Relaxed structures: CaIn2Ga2

Films of CaIn2Ga2 with (100) faces were cut to different thicknesses. Each has the bulk's composition, and bare surfaces. Indices refer to the conventional cell of the ordered crystal (I4/mmm). The in-plane lattice was held at the bulk's, and all atoms relaxed.

CaIn2Ga2 (I4/mmm), relaxed in PBEsol:
{"group": "I4/mmm", "cell": {"a": 4.561, "c": 11.195}, "sites": [["Ca", "2a", 0, 0, 0], ["Ga", "4e", 0, 0, 0.392], ["In", "4d", 0, 0.5, 0.25]]}

The (100) surface of CaIn2Ga2 (I4/mmm), 4.6 Å film, relaxed in r2SCAN:
10
Lattice="11.2467 0 0 0 4.5888 0 0 0 15.2805" pbc="T T F"
In 2.922 0 6.305
In 8.324 0 6.305
Ga 1.296 2.294 6.54
Ga 9.951 2.294 6.54
Ca 5.623 2.294 6.908
Ca 0 0 8.372
Ga 4.328 0 8.74
Ga 6.919 0 8.74
In 2.701 2.294 8.975
In 8.546 2.294 8.975

The (100) surface of CaIn2Ga2 (I4/mmm), 4.6 Å film, relaxed in PBEsol:
10
Lattice="11.1951 0 0 0 4.5611 0 0 0 15.2805" pbc="T T F"
In 2.941 0 6.327
In 8.254 0 6.327
Ga 1.299 2.281 6.5
Ga 9.896 2.281 6.5
Ca 5.598 2.281 6.965
Ca 0 0 8.315
Ga 4.298 0 8.781
Ga 6.897 0 8.781
In 2.657 2.281 8.953
In 8.538 2.281 8.953

The (100) surface of CaIn2Ga2 (I4/mmm), 6.8 Å film, relaxed in r2SCAN:
15
Lattice="11.2467 0 0 0 4.5888 0 0 0 17.561" pbc="T T F"
In 2.837 0 6.241
In 8.409 0 6.241
Ga 1.256 2.294 6.32
Ga 9.991 2.294 6.32
Ca 5.623 2.294 6.805
Ca 0 0 8.78
Ga 4.324 0 8.78
Ga 6.923 0 8.78
In 2.59 2.294 8.78
In 8.656 2.294 8.78
Ca 5.623 2.294 10.756
Ga 1.256 2.294 11.241
Ga 9.991 2.294 11.241
In 2.837 0 11.319
In 8.409 0 11.319

The (100) surface of CaIn2Ga2 (I4/mmm), 6.8 Å film, relaxed in PBEsol:
15
Lattice="11.1951 0 0 0 4.5611 0 0 0 17.561" pbc="T T F"
In 2.845 0 6.265
In 8.35 0 6.265
Ga 1.257 2.281 6.308
Ga 9.938 2.281 6.308
Ca 5.598 2.281 6.843
Ca 0 0 8.78
Ga 4.299 0 8.78
Ga 6.896 0 8.78
In 2.557 2.281 8.78
In 8.638 2.281 8.78
Ca 5.598 2.281 10.718
In 2.845 0 11.296
In 8.35 0 11.296
Ga 1.257 2.281 11.253
Ga 9.938 2.281 11.253

The (100) surface of CaIn2Ga2 (I4/mmm), 9.1 Å film, relaxed in r2SCAN:
20
Lattice="11.2467 0 0 0 4.5888 0 0 0 19.8414" pbc="T T F"
In 2.812 0 6.249
In 8.435 0 6.249
Ga 1.247 2.294 6.409
Ga 10 2.294 6.409
Ca 5.623 2.294 6.791
Ga 4.374 0 8.705
Ga 6.872 0 8.705
In 2.725 2.294 8.745
In 8.521 2.294 8.745
Ca 0 0 8.793
Ca 5.623 2.294 11.048
In 2.898 0 11.097
In 8.349 0 11.097
Ga 1.249 2.294 11.136
Ga 9.998 2.294 11.136
Ca 0 0 13.05
Ga 4.377 0 13.433
Ga 6.87 0 13.433
In 2.812 2.294 13.592
In 8.435 2.294 13.592

The (100) surface of CaIn2Ga2 (I4/mmm), 9.1 Å film, relaxed in PBEsol:
20
Lattice="11.1951 0 0 0 4.5611 0 0 0 19.8414" pbc="T T F"
In 2.824 0 6.27
In 8.371 0 6.27
Ga 1.251 2.281 6.375
Ga 9.944 2.281 6.375
Ca 5.598 2.281 6.841
Ga 4.348 0 8.715
Ga 6.847 0 8.715
In 2.697 2.281 8.739
In 8.498 2.281 8.739
Ca 0 0 8.833
Ca 5.598 2.281 11.008
In 2.901 0 11.103
In 8.294 0 11.103
Ga 1.249 2.281 11.126
Ga 9.946 2.281 11.126
Ca 0 0 13
Ga 4.347 0 13.466
Ga 6.848 0 13.466
In 2.773 2.281 13.572
In 8.422 2.281 13.572
